Computed properties of YSc2Ga3N6 (C2/m)

This crystal was built from ScInN2 (P4/mmm; itself made from ScN by substitution) by replacing 33.3% of the Sc by Y in an ordered pattern, then replacing In by Ga.

The geometry is from PBEsol (VASP, 520 eV cutoff) under symmetry constraints. Values from the machine-learned potential PET-OMAD-S follow a separate relaxation.

Computing times, on virtual CPUs of a shared server
Method | k-points | One run
PBEsol (VASP) | 6×6×4 | not given
MS2 (GPAW) | 6×6×4 | 24 min on 8 CPUs
PET-OMAD-S | n/a | under 1 s on 1 CPU
One run is the wall time to compute the 12-atom cell from scratch, at fixed geometry with those k-points, plus any analysis of its bands, orbitals and charges, which differs between methods.

A machine-learned potential finds that this structure, once disturbed, distorts and gains at least 78 meV per atom.

Property | Method and value
Formation energy (eV/atom) | PBEsol gives −0.952, PET-OMAD-S gives −0.954
Volume per atom (Å³) | PBEsol gives 11.25, PET-OMAD-S gives 11.18
Bulk modulus (GPa) | PET-OMAD-S gives 166
Highest TO phonon at Γ (cm⁻¹) | PBEsol gives 619, PET-OMAD-S gives 629

It has no band gap in PBEsol.

At 0 K, PBEsol finds it unstable, with imaginary vibration at the zone centre (down to 186i cm⁻¹).

The crystal is monoclinic (C2/m). Its primitive cell in POSCAR format:
YSc2Ga3N6
1.0
4.4887 0 0
-2.2443 -5.028 -0.0144
0 -2.0602 -5.9901
N Y Sc Ga
6 1 2 3
Direct
0.816 0.632 0.8512
0.184 0.368 0.1488
0.5 0 0.5
0.8453 0.6906 0.362
0.1547 0.3094 0.638
0.5 0 0
0 0 0
0.3332 0.6663 0.3447
0.6668 0.3337 0.6553
0.6594 0.3189 0.1522
0 0 0.5
0.3406 0.6811 0.8478

Y has 6 N at 2.24 to 2.34 Å; Sc has 6 N at 2.12 to 2.28 Å; Ga has 6 N at 2.02 to 2.62 Å.